Relaxed structures from a DFT study of interstitial B in ZnO (P63mc)

They can include metastable forms and reference structures, such as a clean host or a free molecule. Learned potentials proposed many of the starting structures, and made any amorphous part.

A periodic cell (BO36Zn36, charge +3), relaxed in r2SCAN:
73
Lattice="9.7064 0 0 4.8532 8.406 0 0 0 10.4233" pbc="T T T"
Zn 8.061 4.666 0.048
Zn 11.368 4.677 0.04
O 3.305 1.907 1.902
O 6.428 1.886 1.941
O 4.85 4.635 1.926
O 6.478 7.347 1.901
O 12.948 7.384 1.928
O 9.702 7.458 1.935
Zn 1.806 0.806 1.982
O 8.114 4.606 2.013
O 11.309 4.623 2.005
Zn 7.919 0.822 2.273
Zn 4.848 0.893 2.569
O 9.787 1.641 2.559
Zn 3.247 3.743 2.591
Zn 6.452 3.742 2.579
Zn 4.855 6.47 2.571
Zn 8.119 6.492 2.58
Zn 11.297 6.507 2.566
Zn 9.716 3.764 2.667
B 9.784 1.18 3.886
O 4.806 0.961 4.543
O 8.549 0.954 4.479
O 6.487 3.752 4.549
O 4.866 6.529 4.539
O 8.066 6.622 4.548
O 11.354 6.644 4.536
O 1.269 1.02 4.598
O 3.197 3.742 4.561
O 9.703 3.819 4.65
Zn 3.18 1.897 5.147
Zn 6.31 1.976 5.218
Zn 4.837 4.669 5.175
Zn 8.039 4.774 5.194
Zn 11.364 4.798 5.188
Zn 6.444 7.445 5.226
Zn 9.709 7.493 5.194
Zn 12.989 7.464 5.201
Zn 9.708 2.367 5.838
O 3.18 1.836 7.112
O 6.488 1.846 7.13
O 4.846 4.626 7.135
O 9.705 7.463 7.149
O 12.944 7.476 7.149
O 8.087 4.655 7.16
O 11.304 4.666 7.151
O 6.457 7.469 7.179
O 9.698 1.889 7.624
Zn 4.829 0.918 7.749
Zn 3.214 3.724 7.758
Zn 6.466 3.734 7.794
Zn 4.834 6.485 7.759
Zn 8.093 6.534 7.775
Zn 11.321 6.542 7.783
Zn 1.696 0.853 7.907
Zn 7.982 0.854 7.89
Zn 9.699 3.968 7.991
O 4.873 0.902 9.714
O 3.223 3.746 9.726
O 4.842 6.487 9.718
O 8.123 6.486 9.743
O 6.487 3.73 9.759
O 11.313 6.502 9.75
O 8.062 0.884 9.898
O 9.715 3.745 9.926
O 1.665 0.88 9.954
Zn 9.708 1.846 9.98
Zn 3.346 1.921 10.328
Zn 6.474 7.31 10.325
Zn 6.423 1.888 10.371
Zn 4.853 4.637 10.38
Zn 12.945 7.363 10.365
Zn 9.713 7.451 10.38

A periodic cell (BO36Zn36, charge +1), relaxed in r2SCAN:
73
Lattice="9.7064 0 0 4.8532 8.406 0 0 0 10.4233" pbc="T T T"
Zn 3.232 1.861 0.008
Zn 4.863 4.67 0.01
Zn 6.485 7.484 0.007
Zn 9.724 7.471 0.004
O 8.961 2.294 1.517
O 3.257 1.838 1.989
O 6.354 1.874 1.979
O 11.325 4.636 1.972
O 4.828 4.674 1.982
O 8.018 4.757 1.976
O 9.749 7.44 1.986
O 6.499 7.451 1.985
O 12.969 7.477 1.974
B 9.905 1.75 2.107
Zn 4.812 0.884 2.632
Zn 3.248 3.701 2.614
Zn 6.443 3.744 2.595
Zn 4.884 6.526 2.614
Zn 11.365 6.508 2.589
Zn 8.103 6.587 2.633
Zn 7.725 0.786 2.736
Zn 9.646 4.118 2.738
Zn 1.794 0.816 2.78
O 4.902 0.901 4.598
O 8.117 0.925 4.615
O 3.269 3.715 4.583
O 6.492 3.728 4.568
O 9.727 3.721 4.62
O 4.895 6.526 4.582
O 8.142 6.521 4.599
O 11.362 6.52 4.56
O 1.718 0.882 4.731
Zn 9.772 1.833 5.223
Zn 6.479 1.89 5.238
Zn 4.88 4.663 5.222
Zn 8.075 4.665 5.24
Zn 11.389 4.666 5.224
Zn 9.759 7.448 5.249
Zn 12.985 7.425 5.222
Zn 3.331 1.877 5.27
Zn 6.514 7.398 5.274
O 3.27 1.87 7.227
O 6.455 1.879 7.19
O 9.711 1.862 7.218
O 4.864 4.661 7.191
O 8.067 4.677 7.191
O 11.365 4.673 7.18
O 6.481 7.439 7.229
O 12.959 7.428 7.177
O 9.73 7.456 7.213
Zn 8.047 0.891 7.716
Zn 9.715 3.786 7.714
Zn 1.664 0.907 7.762
Zn 4.869 0.913 7.846
Zn 3.258 3.731 7.84
Zn 6.468 3.733 7.846
Zn 4.863 6.513 7.843
Zn 8.111 6.532 7.843
Zn 11.34 6.526 7.844
O 8.024 0.897 9.699
O 9.714 3.813 9.7
O 1.609 0.941 9.77
O 4.845 0.927 9.81
O 3.245 3.727 9.813
O 6.485 3.735 9.816
O 4.87 6.539 9.815
O 11.345 6.538 9.816
O 8.1 6.556 9.808
Zn 9.654 1.898 9.89
Zn 6.461 1.865 10.421
Zn 8.098 4.688 10.417
Zn 11.338 4.666 10.404
Zn 12.966 7.478 10.407

A periodic cell (BO36Zn36, charge -1), relaxed in r2SCAN:
73
Lattice="9.7064 0 0 4.8532 8.406 0 0 0 10.4233" pbc="T T T"
B 5.273 8.13 1.575
O 9.929 1.228 1.774
O 6.544 1.822 1.937
O 3.324 1.872 1.93
O 4.883 4.575 1.925
O 8.047 4.768 1.943
O 9.628 7.48 1.945
O 13.542 7.589 1.852
O 11.307 4.666 1.951
Zn 4.922 0.933 2.583
Zn 8.124 0.992 2.632
Zn 3.225 3.729 2.551
Zn 6.52 3.684 2.566
Zn 9.64 3.874 2.62
Zn 11.136 6.475 2.607
Zn 7.93 6.64 2.56
O 6.178 7.633 2.668
Zn 1.837 1.222 2.918
Zn 4.741 6.179 2.921
O 6.49 3.725 4.537
O 3.22 3.752 4.522
O 11.296 6.547 4.524
O 8.074 6.573 4.54
O 4.883 0.935 4.551
O 8.108 0.937 4.568
O 9.696 3.799 4.561
O 1.654 1.058 4.81
O 4.768 6.443 4.812
Zn 6.428 7.499 5.12
Zn 6.491 1.874 5.212
Zn 9.66 1.955 5.229
Zn 8.061 4.726 5.211
Zn 11.342 4.683 5.237
Zn 9.676 7.481 5.222
Zn 12.87 7.495 5.214
Zn 3.361 1.939 5.275
Zn 4.864 4.528 5.276
O 6.446 7.491 7.097
O 3.31 1.908 7.201
O 6.48 1.867 7.17
O 9.664 1.928 7.178
O 4.855 4.579 7.199
O 8.074 4.707 7.181
O 11.33 4.681 7.205
O 9.683 7.473 7.188
O 12.869 7.486 7.162
Zn 1.628 0.974 7.618
Zn 4.823 6.508 7.601
Zn 4.88 0.928 7.83
Zn 8.09 0.931 7.785
Zn 6.495 3.722 7.83
Zn 9.685 3.78 7.824
Zn 11.29 6.545 7.847
Zn 8.025 6.579 7.803
Zn 3.222 3.741 7.883
O 1.691 1.048 9.541
O 4.759 6.397 9.519
O 8.108 0.911 9.75
O 4.886 0.937 9.794
O 3.22 3.736 9.842
O 6.492 3.711 9.794
O 9.671 3.745 9.812
O 7.973 6.61 9.779
O 11.299 6.568 9.838
Zn 9.775 1.835 10.263
Zn 13.017 7.426 10.305
Zn 6.281 7.555 10.287
Zn 3.236 1.84 10.368
Zn 6.516 1.848 10.381
Zn 4.875 4.677 10.363
Zn 8.058 4.736 10.382
Zn 11.306 4.678 10.384
Zn 9.633 7.478 10.378

A periodic cell (BO36Zn36, charge +1), relaxed in r2SCAN:
73
Lattice="9.7064 0 0 4.8532 8.406 0 0 0 10.4233" pbc="T T T"
Zn 9.699 7.401 0.022
Zn 12.948 7.399 0.027
Zn 4.875 4.515 0.053
Zn 8.059 4.512 0.051
Zn 6.476 7.271 0.319
O 3.208 1.801 1.944
O 6.465 1.797 1.94
O 9.718 1.799 1.941
O 11.318 4.632 1.944
O 4.867 4.558 2.02
O 8.063 4.56 2.018
O 9.71 7.4 1.993
O 12.931 7.397 1.998
O 6.47 7.343 2.273
Zn 4.857 0.861 2.548
Zn 1.607 0.898 2.584
Zn 8.069 0.86 2.551
Zn 3.204 3.688 2.561
Zn 9.723 3.685 2.554
Zn 4.752 6.391 2.643
Zn 8.187 6.391 2.643
Zn 11.317 6.476 2.636
Zn 6.464 3.624 2.659
O 4.888 0.882 4.518
O 8.047 0.878 4.52
O 3.244 3.799 4.529
O 9.695 3.798 4.523
O 6.47 3.705 4.628
O 4.839 6.526 4.636
O 8.11 6.525 4.637
O 11.324 6.532 4.607
O 1.613 1.005 4.664
Zn 6.475 7.485 4.757
Zn 3.369 1.94 5.046
Zn 9.565 1.94 5.039
Zn 6.469 1.829 5.223
Zn 11.322 4.664 5.215
Zn 4.867 4.658 5.259
Zn 8.076 4.656 5.258
Zn 9.723 7.465 5.255
Zn 12.932 7.459 5.254
O 3.394 2.004 7.017
O 9.519 2.007 7.011
Zn 1.6 1.392 7.109
O 6.459 1.847 7.19
O 8.024 4.75 7.22
O 11.316 4.658 7.189
O 4.897 4.755 7.222
O 9.665 7.461 7.225
O 12.974 7.46 7.224
Zn 4.834 0.93 7.814
Zn 8.081 0.93 7.814
Zn 6.456 3.71 7.824
Zn 3.272 3.805 7.831
Zn 9.65 3.804 7.83
Zn 11.318 6.539 7.817
O 6.464 7.884 7.913
Zn 4.812 6.537 7.989
Zn 8.115 6.534 7.984
B 1.616 0.092 9.18
O 1.611 1.454 9.231
O 4.811 0.862 9.788
O 8.123 0.857 9.787
O 6.464 3.608 9.788
O 3.234 3.715 9.789
O 9.7 3.709 9.786
O 11.324 6.518 9.781
O 4.812 6.359 9.938
O 8.134 6.355 9.932
Zn 6.47 1.75 10.394
Zn 3.256 1.873 10.401
Zn 9.681 1.867 10.398
Zn 11.318 4.654 10.39

A periodic cell (BO36Zn36, charge +3), relaxed in r2SCAN:
73
Lattice="9.7064 0 0 4.8532 8.406 0 0 0 10.4233" pbc="T T T"
Zn 6.461 6.258 0.965
O 3.221 1.905 1.9
O 6.468 1.922 1.935
O 9.707 1.913 1.893
O 11.319 4.711 1.949
O 4.929 4.82 1.856
O 8 4.825 1.851
O 9.697 7.508 1.918
O 12.939 7.51 1.918
Zn 4.85 0.977 2.548
Zn 8.087 0.977 2.547
Zn 3.231 3.768 2.542
Zn 9.69 3.775 2.534
O 6.46 7.416 2.495
Zn 1.605 1.003 2.554
Zn 6.464 3.738 2.622
Zn 11.317 6.587 2.554
Zn 4.609 6.556 2.836
Zn 8.309 6.562 2.831
O 4.855 0.949 4.517
O 8.089 0.949 4.517
O 3.257 3.791 4.502
O 9.684 3.792 4.498
O 11.321 6.587 4.531
O 1.618 1.014 4.58
O 6.469 3.774 4.566
O 4.8 6.544 4.774
O 8.13 6.545 4.771
Zn 6.464 7.512 4.754
Zn 3.273 1.925 5.124
Zn 6.474 1.879 5.141
Zn 9.674 1.927 5.12
Zn 11.325 4.712 5.125
Zn 4.85 4.634 5.26
Zn 8.092 4.634 5.254
Zn 9.771 7.545 5.257
Zn 12.868 7.547 5.261
O 3.259 1.889 7.108
O 6.465 1.864 7.113
O 9.669 1.885 7.106
O 11.318 4.695 7.111
O 8.085 4.648 7.239
O 4.848 4.651 7.243
O 9.709 7.49 7.23
O 12.922 7.486 7.235
Zn 1.611 1.07 7.586
Zn 4.769 6.493 7.712
Zn 8.153 6.496 7.687
Zn 4.859 0.97 7.776
Zn 8.067 0.967 7.777
Zn 3.183 3.733 7.756
Zn 6.465 3.685 7.774
Zn 9.748 3.727 7.753
Zn 11.31 6.524 7.828
O 6.464 7.504 7.853
B 6.464 7.596 9.363
O 1.616 0.63 9.712
O 4.84 0.946 9.745
O 8.096 0.944 9.744
O 3.158 3.661 9.742
O 9.776 3.669 9.739
O 6.474 3.733 9.762
O 11.319 6.571 9.805
O 5.233 6.827 9.859
O 7.704 6.82 9.857
Zn 4.781 4.423 10.35
Zn 8.162 4.467 10.331
Zn 3.176 1.75 10.363
Zn 6.47 1.819 10.397
Zn 9.758 1.758 10.356
Zn 11.325 4.703 10.415
Zn 9.638 7.504 10.38
Zn 13.003 7.503 10.382

A periodic cell (BO70Zn70, charge +3), relaxed in r2SCAN:
141
Lattice="9.7064 5.604 -5.2116 3.2355 11.208 5.2116 11.3242 -2.802 5.2116" pbc="T T T"
O 8.094 4.602 -3.263
O 11.324 4.573 -3.282
Zn 11.587 6.426 -3.148
O 9.773 7.26 -2.717
Zn 6.443 3.695 -2.622
Zn 9.704 3.671 -2.613
B 9.792 6.748 -1.415
O 8.56 6.518 -0.8
O 10.984 6.573 -0.728
O 9.718 3.713 -0.646
O 6.504 3.781 -0.643
O 12.899 3.781 -0.614
O 16.138 3.765 -0.627
O 14.489 6.57 -0.623
O 9.702 9.427 -0.59
O 12.907 9.362 -0.631
O 11.321 12.169 -0.642
O 1.67 0.912 -0.496
O 19.384 3.726 -0.519
Zn 3.353 1.949 -0.098
Zn 6.498 1.894 -0.005
Zn 9.707 1.852 0.02
Zn 12.924 1.893 0
Zn 8.131 4.609 0.026
Zn 11.288 4.639 0.038
Zn 4.873 4.686 -0.007
Zn 14.53 4.695 0.003
Zn 17.726 4.729 -0.049
Zn 12.944 7.545 0.007
Zn 16.134 7.5 0.021
Zn 6.307 7.587 0.049
Zn 14.56 10.284 0.033
Zn 8.051 10.365 0.033
Zn 12.951 13.05 0.011
Zn 11.36 10.36 0.052
Zn 9.649 7.919 0.508
O 3.347 1.949 1.914
O 4.824 -0.905 2.025
O 6.496 1.907 1.968
O 9.712 1.893 1.997
O 12.933 1.888 1.981
O 16.197 1.891 1.967
O 1.61 4.643 1.974
O 4.866 4.693 1.961
O 8.09 4.696 1.962
O 11.294 4.706 1.982
O 14.512 4.702 1.978
O 17.714 4.741 1.959
O 19.421 7.443 2.004
O 6.513 7.451 1.952
O 12.874 7.475 1.951
O 16.135 7.497 1.997
O 17.778 10.248 2.027
O 8.118 10.25 1.999
O 11.305 10.25 2.014
O 14.534 10.256 1.998
O 12.938 13.033 1.98
O 16.16 13.039 2.032
O 9.715 13.055 1.969
Zn 19.167 3.633 2.314
O 9.689 7.492 2.281
Zn 4.923 0.96 2.621
Zn 8.091 0.973 2.622
Zn 11.326 0.979 2.606
Zn 14.566 0.972 2.561
Zn 12.912 3.748 2.603
Zn 16.104 3.749 2.574
Zn 3.256 3.789 2.611
Zn 6.467 3.762 2.618
Zn 9.691 3.751 2.635
Zn 4.858 6.54 2.622
Zn 14.518 6.563 2.613
Zn 17.756 6.601 2.612
Zn 6.508 9.32 2.631
Zn 19.407 9.345 2.625
Zn 8.108 12.136 2.6
Zn 11.32 12.132 2.631
Zn 17.79 12.118 2.648
Zn 16.2 14.894 2.628
Zn 8.044 6.49 2.729
Zn 11.356 6.51 2.731
Zn 21.039 6.621 2.652
Zn 12.932 9.338 2.659
Zn 16.15 9.356 2.669
Zn 14.541 12.108 2.661
Zn 9.714 9.443 2.82
O 14.573 0.991 4.546
O 11.317 0.945 4.627
O 8.057 0.984 4.601
O 6.451 3.749 4.586
O 9.691 3.742 4.603
O 12.931 3.738 4.577
O 16.202 3.748 4.551
O 4.863 6.535 4.584
O 14.559 6.547 4.592
O 17.815 6.561 4.59
O 3.239 9.305 4.553
O 6.528 9.298 4.593
O 12.959 9.347 4.636
O 16.169 9.349 4.649
O 19.393 9.382 4.599
O 8.139 12.132 4.573
O 11.332 12.14 4.603
O 14.556 12.121 4.636
O 17.777 12.163 4.626
O 21.009 12.151 4.577
O 8.082 6.514 4.669
O 11.342 6.527 4.674
O 9.728 9.353 4.742
Zn 11.333 -0.943 4.845
Zn 4.876 10.151 5.136
Zn 9.682 1.89 5.232
Zn 12.958 1.887 5.205
Zn 11.315 4.641 5.244
Zn 14.539 4.672 5.186
Zn 16.161 7.485 5.233
Zn 17.781 10.306 5.249
Zn 21.026 10.297 5.203
Zn 22.651 12.999 5.163
Zn 19.404 13.101 5.194
Zn 8.069 4.642 5.272
Zn 6.467 7.444 5.279
Zn 9.707 7.451 5.274
Zn 12.954 7.485 5.263
Zn 8.089 10.292 5.276
Zn 11.364 10.297 5.293
Zn 14.565 10.275 5.312
O 11.325 4.643 7.213
O 14.577 4.646 7.159
O 16.207 7.448 7.223
O 9.689 7.467 7.242
O 12.945 7.468 7.239
O 17.805 10.279 7.239
O 11.329 10.297 7.266
O 14.572 10.258 7.333
Zn 12.959 3.735 7.808
Zn 11.314 6.515 7.806
Zn 14.563 6.504 7.785
Zn 9.689 9.345 7.814
Zn 16.231 9.306 7.839
Zn 12.905 9.315 7.854

A periodic cell (BO70Zn70, charge +1), relaxed in r2SCAN:
141
Lattice="9.7064 5.604 -5.2116 3.2355 11.208 5.2116 11.3242 -2.802 5.2116" pbc="T T T"
O 11.156 4.816 -3.42
O 8.074 4.681 -3.229
O 9.645 7.515 -3.217
Zn 6.477 3.733 -2.6
Zn 9.706 3.765 -2.627
Zn 8.05 6.545 -2.595
Zn 11.274 6.618 -2.609
B 12.943 2.921 -1.289
O 12.964 4.282 -1.209
O 1.597 1.017 -0.661
O 9.749 3.717 -0.651
O 16.149 3.71 -0.654
O 6.5 3.755 -0.626
O 8.081 6.535 -0.61
O 11.316 6.588 -0.641
O 14.602 6.602 -0.638
O 9.727 9.346 -0.63
O 12.974 9.365 -0.64
O 11.338 12.143 -0.643
Zn 3.239 1.864 0.004
Zn 6.506 1.896 0
Zn 9.727 1.854 0.029
Zn 4.878 4.655 0.021
Zn 8.127 4.662 -0.012
Zn 11.316 4.724 -0.044
Zn 14.607 4.743 -0.035
Zn 17.767 4.659 -0.006
Zn 9.693 7.488 -0.016
Zn 12.953 7.494 -0.027
Zn 16.218 7.512 0.015
Zn 8.099 10.229 0.005
Zn 11.347 10.279 -0.02
Zn 14.576 10.281 0.026
Zn 12.921 13.085 0.017
Zn 6.471 7.435 0.068
Zn 12.936 1.653 0.231
O 5.036 -0.782 1.784
Zn 16.187 15.412 1.844
O 11.373 4.641 1.909
O 14.534 4.637 1.922
O 3.236 1.861 1.98
O 6.522 1.921 1.971
O 9.718 1.867 2
O 16.173 1.859 2.014
O 1.612 4.669 1.978
O 4.878 4.663 1.999
O 8.136 4.675 1.97
O 17.759 4.669 1.973
O 9.744 7.455 1.959
O 12.97 7.476 1.951
O 16.181 7.474 1.993
O 19.369 7.499 1.988
O 8.121 10.256 2.005
O 11.376 10.294 1.955
O 14.604 10.335 1.999
O 17.762 10.342 2.007
O 9.754 13.084 1.954
O 12.996 13.095 1.987
O 12.941 1.741 2.143
O 6.484 7.475 2.085
Zn 9.782 9.322 2.547
Zn 8.097 0.928 2.6
Zn 4.905 1.017 2.602
Zn 3.236 3.743 2.593
Zn 9.749 3.732 2.601
Zn 12.947 3.663 2.585
Zn 16.162 3.726 2.624
Zn 6.518 3.767 2.626
Zn 4.809 6.517 2.59
Zn 8.156 6.518 2.59
Zn 11.367 6.514 2.565
Zn 14.567 6.51 2.582
Zn 17.788 6.521 2.633
Zn 21.002 6.581 2.604
Zn 12.979 9.341 2.592
Zn 16.184 9.331 2.637
Zn 6.485 9.384 2.6
Zn 19.39 9.362 2.611
Zn 8.145 12.155 2.563
Zn 11.358 12.153 2.607
O 16.179 13.509 2.648
Zn 11.266 0.857 2.665
Zn 14.611 0.864 2.674
Zn 14.509 12.135 2.752
Zn 17.837 12.147 2.75
O 11.308 6.493 4.542
O 3.158 9.311 4.52
O 9.786 9.303 4.519
O 8.111 12.224 4.531
O 9.684 -1.879 4.595
O 8.08 0.921 4.58
O 11.288 0.938 4.63
O 14.577 0.937 4.64
O 9.692 3.744 4.58
O 12.925 3.711 4.561
O 16.19 3.725 4.603
O 6.496 3.776 4.602
O 14.553 6.487 4.563
O 17.804 6.488 4.621
O 4.854 6.561 4.607
O 8.107 6.56 4.601
O 12.922 9.261 4.554
O 16.18 9.251 4.608
O 19.453 9.273 4.581
O 11.335 12.143 4.58
O 21.005 12.139 4.581
O 6.473 9.423 4.694
O 14.483 11.959 4.688
O 17.865 11.97 4.687
Zn 6.484 7.512 4.832
Zn 4.686 10.362 5.026
Zn 8.261 10.363 5.016
Zn 11.283 -0.92 5.24
Zn 12.929 1.849 5.207
Zn 9.675 1.877 5.223
Zn 11.322 4.648 5.207
Zn 14.543 4.623 5.183
Zn 8.11 4.688 5.246
Zn 12.925 7.41 5.179
Zn 16.168 7.391 5.223
Zn 9.75 7.47 5.219
Zn 17.819 10.127 5.244
Zn 11.373 10.277 5.205
Zn 21.039 10.265 5.189
Zn 22.603 13.074 5.222
Zn 14.535 10.117 5.253
Zn 19.389 13.06 5.254
O 14.545 4.641 7.163
O 11.303 4.674 7.185
O 12.898 7.448 7.155
O 16.164 7.442 7.221
O 9.658 7.481 7.189
O 14.531 10.216 7.219
O 17.814 10.224 7.21
O 11.342 10.271 7.178
Zn 12.918 3.733 7.803
Zn 11.289 6.538 7.826
Zn 14.504 6.505 7.758
Zn 12.914 9.295 7.835
Zn 16.175 9.341 7.795
Zn 9.711 9.358 7.792

A periodic cell (BO36Zn36, charge +3), relaxed in r2SCAN:
73
Lattice="9.7064 0 0 4.8532 8.406 0 0 0 10.4233" pbc="T T T"
Zn 3.271 1.915 0.018
Zn 8.107 4.637 0.009
Zn 12.99 7.436 0.042
Zn 6.468 1.852 0.091
Zn 9.727 7.474 0.057
Zn 1.544 0.779 1.929
O 4.968 4.714 1.881
O 11.298 4.75 1.928
O 6.514 7.342 1.888
O 9.693 1.867 1.995
O 8.085 4.654 1.987
O 12.979 7.475 2.013
O 9.665 7.577 2.047
O 6.372 1.825 2.084
O 3.08 1.983 2.152
Zn 9.7 3.778 2.492
Zn 3.314 4.045 2.455
Zn 8.049 0.93 2.62
Zn 6.484 3.713 2.608
Zn 4.88 6.54 2.615
Zn 8.126 6.508 2.612
Zn 11.302 6.621 2.575
Zn 4.719 0.994 2.728
Zn 1.956 2.485 3.897
O 9.957 3.543 4.519
O 3.206 3.882 4.454
O 8.038 0.948 4.605
O 6.512 3.69 4.582
O 8.159 6.46 4.587
O 4.922 6.551 4.585
O 11.338 6.628 4.552
O 4.561 1.044 4.89
O 2.163 0.933 5.034
Zn 4.88 4.632 5.177
Zn 8.135 4.603 5.178
Zn 12.998 7.469 5.207
Zn 6.405 1.871 5.281
Zn 11.388 4.834 5.277
Zn 6.542 7.346 5.273
Zn 9.73 7.386 5.274
Zn 9.424 1.919 5.47
B 3.383 1.271 5.636
O 3.377 1.687 6.969
O 4.914 4.585 7.144
O 8.174 4.581 7.128
O 6.534 1.807 7.222
O 11.389 4.63 7.203
O 6.54 7.394 7.24
O 9.758 7.422 7.215
O 12.981 7.433 7.168
O 9.768 1.804 7.327
Zn 3.304 3.691 7.752
Zn 6.543 3.685 7.821
Zn 8.168 6.431 7.825
Zn 4.868 6.462 7.763
Zn 1.656 0.823 7.888
Zn 5.003 0.834 7.923
Zn 8.099 0.838 7.91
Zn 9.773 3.724 7.862
Zn 11.388 6.511 7.864
O 3.256 3.711 9.731
O 4.846 6.505 9.732
O 6.522 3.681 9.787
O 9.744 3.732 9.816
O 8.175 6.484 9.785
O 11.343 6.569 9.822
O 1.654 0.9 9.905
O 4.836 0.944 9.855
O 8.068 0.906 9.866
Zn 4.912 4.643 10.331
Zn 6.509 7.311 10.291
Zn 9.661 1.882 10.356
Zn 11.359 4.696 10.365

A periodic cell (BO36Zn36, charge +3), relaxed in r2SCAN:
73
Lattice="9.7064 0 0 4.8532 8.406 0 0 0 10.4233" pbc="T T T"
O 9.706 1.391 1.923
O 3.287 1.893 1.908
O 6.419 1.892 1.91
O 4.852 4.611 1.908
O 6.059 7.708 1.923
O 13.346 7.704 1.926
B 4.851 8.403 1.862
O 8.073 4.653 1.967
O 11.338 4.656 1.969
O 9.706 7.478 1.969
Zn 4.851 0.944 2.61
Zn 3.253 3.72 2.611
Zn 6.447 3.719 2.611
Zn 9.705 3.868 2.636
Zn 8.21 6.457 2.639
Zn 11.2 6.458 2.641
Zn 1.895 1.087 2.83
Zn 7.805 1.079 2.834
Zn 4.842 6.218 2.836
O 9.712 3.724 4.543
O 8.08 6.548 4.544
O 11.345 6.549 4.543
O 4.861 0.933 4.566
O 3.241 3.742 4.567
O 6.478 3.739 4.566
O 1.637 0.945 4.683
O 8.084 0.944 4.681
O 4.86 6.529 4.682
Zn 8.085 4.667 5.241
Zn 11.342 4.669 5.241
Zn 9.715 7.487 5.24
Zn 3.296 1.903 5.283
Zn 6.431 1.902 5.285
Zn 9.715 1.892 5.28
Zn 4.863 4.618 5.285
Zn 6.495 7.468 5.281
Zn 12.935 7.468 5.281
O 3.245 1.872 7.216
O 6.45 1.87 7.219
O 9.702 1.88 7.227
O 4.848 4.646 7.22
O 8.091 4.668 7.191
O 11.314 4.669 7.19
O 6.484 7.457 7.229
O 9.703 7.463 7.189
O 12.922 7.457 7.228
Zn 1.627 0.936 7.777
Zn 4.844 0.918 7.83
Zn 8.069 0.934 7.778
Zn 3.217 3.733 7.829
Zn 6.475 3.734 7.829
Zn 9.702 3.751 7.827
Zn 4.848 6.516 7.778
Zn 8.107 6.521 7.826
Zn 11.298 6.522 7.825
O 1.635 0.939 9.77
O 4.862 0.924 9.794
O 8.094 0.939 9.771
O 3.234 3.744 9.793
O 6.483 3.74 9.794
O 9.714 3.75 9.829
O 4.864 6.536 9.771
O 8.11 6.531 9.829
O 11.323 6.533 9.827
Zn 9.719 1.881 10.227
Zn 6.495 7.47 10.228
Zn 12.941 7.467 10.228
Zn 3.256 1.877 10.346
Zn 6.472 1.872 10.349
Zn 4.86 4.665 10.348
Zn 8.08 4.66 10.39
Zn 11.349 4.664 10.394
Zn 9.719 7.491 10.395

A periodic cell (BO36Zn36, charge +1), relaxed in r2SCAN:
73
Lattice="9.7064 0 0 4.8532 8.406 0 0 0 10.4233" pbc="T T T"
Zn 6.543 7.325 0.007
Zn 8.024 4.656 0.136
Zn 11.406 4.659 0.149
O 9.719 3.612 0.152
B 9.678 2.449 0.866
O 3.196 1.938 1.936
O 6.492 1.937 1.927
O 4.854 4.705 1.94
O 12.976 7.576 1.942
O 6.438 7.582 1.955
O 9.704 7.556 1.95
O 8.033 4.822 2.108
O 11.39 4.829 2.116
O 9.721 2.299 2.235
Zn 4.842 1.024 2.536
Zn 1.622 1.008 2.609
Zn 8.079 1.012 2.571
Zn 3.255 3.787 2.626
Zn 6.452 3.788 2.621
Zn 4.854 6.561 2.554
Zn 8.071 6.704 2.627
Zn 11.338 6.71 2.625
Zn 9.711 4.202 2.891
O 4.846 0.965 4.508
O 8.097 0.981 4.538
O 4.856 6.543 4.517
O 1.606 0.98 4.569
O 3.25 3.785 4.591
O 6.461 3.786 4.586
O 8.102 6.607 4.59
O 11.304 6.612 4.587
O 9.71 3.845 4.819
Zn 6.442 1.91 5.137
Zn 6.447 7.493 5.146
Zn 12.968 7.494 5.127
Zn 3.262 1.913 5.159
Zn 9.702 1.907 5.169
Zn 4.857 4.713 5.249
Zn 9.704 7.545 5.245
Zn 8.005 4.773 5.255
Zn 11.416 4.781 5.253
O 3.26 1.886 7.118
O 6.407 1.89 7.097
O 6.461 7.378 7.104
O 12.932 7.374 7.084
O 9.688 1.795 7.206
O 4.844 4.651 7.215
O 8.072 4.651 7.243
O 11.331 4.656 7.238
O 9.696 7.473 7.211
Zn 9.705 3.696 7.461
Zn 1.695 0.856 7.608
Zn 7.967 0.853 7.578
Zn 4.837 0.938 7.829
Zn 3.236 3.711 7.836
Zn 6.449 3.71 7.832
Zn 4.837 6.522 7.807
Zn 8.082 6.534 7.834
Zn 11.311 6.539 7.831
O 7.818 0.629 9.507
O 1.819 0.663 9.541
O 4.832 0.928 9.793
O 3.21 3.7 9.809
O 6.502 3.696 9.805
O 8.144 6.423 9.797
O 11.243 6.414 9.793
O 4.847 6.512 9.793
Zn 9.661 1.014 9.954
Zn 3.175 1.811 10.381
Zn 6.502 1.804 10.371
Zn 4.858 4.611 10.399
Zn 12.85 7.306 10.421
Zn 9.699 7.472 10.401
